Monoclinic Ba2SrLa3N3O3 from first principles

This crystal was built from BaLaNO (R3m) by replacing 33.3% of the Ba by Sr in an ordered pattern.

Structure relaxed by r2SCAN in our DFT code. Also run on that structure: the hybrid HSE06 (our DFT code). Relaxed separately: PBEsol (our DFT code).

Computing times, on virtual CPUs of a shared AMD EPYC server
Method | k-points | One run
r2SCAN (our DFT code) | 5×5×4 | 2.1 min on 1 CPU
PBEsol (our DFT code) | 5×5×4 | 83 s on 1 CPU
r2SCAN+D3(BJ) (our DFT code) | 5×5×4 | 58 s on 1 CPU
HSE06 (our DFT code) | 3×3×2 | 61 s on 1 CPU
RS-DDH (our DFT code) | 3×3×2 | 64 s on 1 CPU
One run is the wall time to compute the 12-atom cell from scratch, at fixed geometry with those k-points, plus any analysis of its bands, orbitals and charges, which differs between methods. One run of RS-DDH (our DFT code) leaves out the run for its permittivity.

A static permittivity above about 25 can be sensitive to the pseudopotential for Ba. Programs then differ by 10 to 40%, and two that agree can share an error.

data_Ba2SrLa3N3O3
_symmetry_space_group_name_H-M 'Cm'
_symmetry_Int_Tables_number 8
_cell_length_a 6.541
_cell_length_b 11.413
_cell_length_c 6.58
_cell_angle_alpha 90
_cell_angle_beta 108.8
_cell_angle_gamma 90
loop_
_atom_site_label
_atom_site_fract_x
_atom_site_fract_y
_atom_site_fract_z
N1 0.2292 0.3348 0.6936
N2 0.2286 0 0.7043
O1 0.7684 0 0.2526
O2 0.2354 0.1546 0.2471
Sr1 0.0019 0 0.9987
Ba1 0.0063 0.3327 0.005
La1 0.0073 0.1633 0.5085
La2 0.5011 0 0.5057

At 0 K, r2SCAN finds no imaginary vibration at the zone centre. Its r2SCAN energy of mixing from BaLaNO and SrLaNO in the R3m structure is +4 meV/atom.

Property | r2SCAN | HSE06 | PBEsol
Band gap (eV) | 1.51 | 2.23 | 1.13
Formation energy (eV/atom) | −2.141 | n/a | −1.983
Volume per atom (Å³) | 19.37 | n/a | 18.84
Mean static permittivity | 48.6 | n/a | n/a
Bulk modulus (GPa) | n/a | n/a | 96

Local-orbital vdW-DF2 in the program SIESTA disagrees on the volume per atom, giving 20.79 Å³.